Crystal record: Nb2S5 (Fdd2)

This crystal was modelled from V2O5 (Fdd2) by replacing V by Nb, then replacing O by S.

PBEsol: plane-wave DFT (our DFT code), gave the structure
HSE06: hybrid DFT (our DFT code), at the PBEsol geometry

Computing times, on virtual CPUs of a shared Intel Xeon server
Method | k-points | One run
PBEsol (our DFT code) | 4×4×4 | 1.7 min on 1 CPU
mBEEF (VASP) | 4×4×4 | not given
r2SCAN (our DFT code) | 4×4×4 | 3.2 min on 1 CPU
HSE06 (our DFT code) | 2×2×2 | 2.7 min on 1 CPU
sX-LDA (VASP) | 2×2×2 | not given
One run is the wall time to compute the 14-atom cell from scratch, at fixed geometry with those k-points, plus any analysis of its bands, orbitals and charges, which differs between methods.

An atom moved by 2.1 Å as the cell relaxed, so its bonds may not be those that it was built with. The cell's proportions changed by 80% as it relaxed. A machine-learned potential finds that this structure, once disturbed, distorts and gains at least 50 meV per atom. The formation energy's elemental references include the S8 molecule. A review of the runs doubts the band gap, volume per atom and highest phonon at Γ from r2SCAN (our DFT code), as this method may have relaxed the cell to another structure than the given one.

The crystal is orthorhombic (Fdd2). Its primitive cell in fractional coordinates:
a, b, c = 8.055, 6.164, 11.136 Å; α, β, γ = 76.33°, 111.2°, 130.8°
S 0.8047 0 0
S 0.5547 0.5 0.5
S 0.5186 0.6026 0.1793
S 0.7367 0.3974 0.8207
S 0.666 0.8974 0.6793
S 0.0894 0.1026 0.3207
S 0.7411 0.2356 0.3941
S 0.1114 0.7644 0.6059
S 0.2555 0.2644 0.8941
S 0.097 0.7356 0.1059
Nb 0.8981 0.8675 0.8692
Nb 0.1614 0.1325 0.1308
Nb 0.7806 0.6325 0.3692
Nb 0.7789 0.3675 0.6308

Property | Method and value
Band gap (eV) | PBEsol gives 0.85, HSE06 gives 1.41
Formation energy (eV/atom) | PBEsol gives −0.627
Volume per atom (Å³) | PBEsol gives 27.88
Highest TO phonon at Γ (cm⁻¹) | PBEsol gives 481

In PBEsol the gap is nearly direct; the valence edge is mainly S p; the conduction edge is mainly Nb d. r2SCAN in our DFT code disagrees on the volume per atom, giving 33.26 Å³. The machine-learned potential MACE-MPA-0+D3(BJ) has no result, as it relaxes the crystal to another structure.

At 0 K, PBEsol finds it unstable, with imaginary vibration at the zone centre (down to 46i cm⁻¹).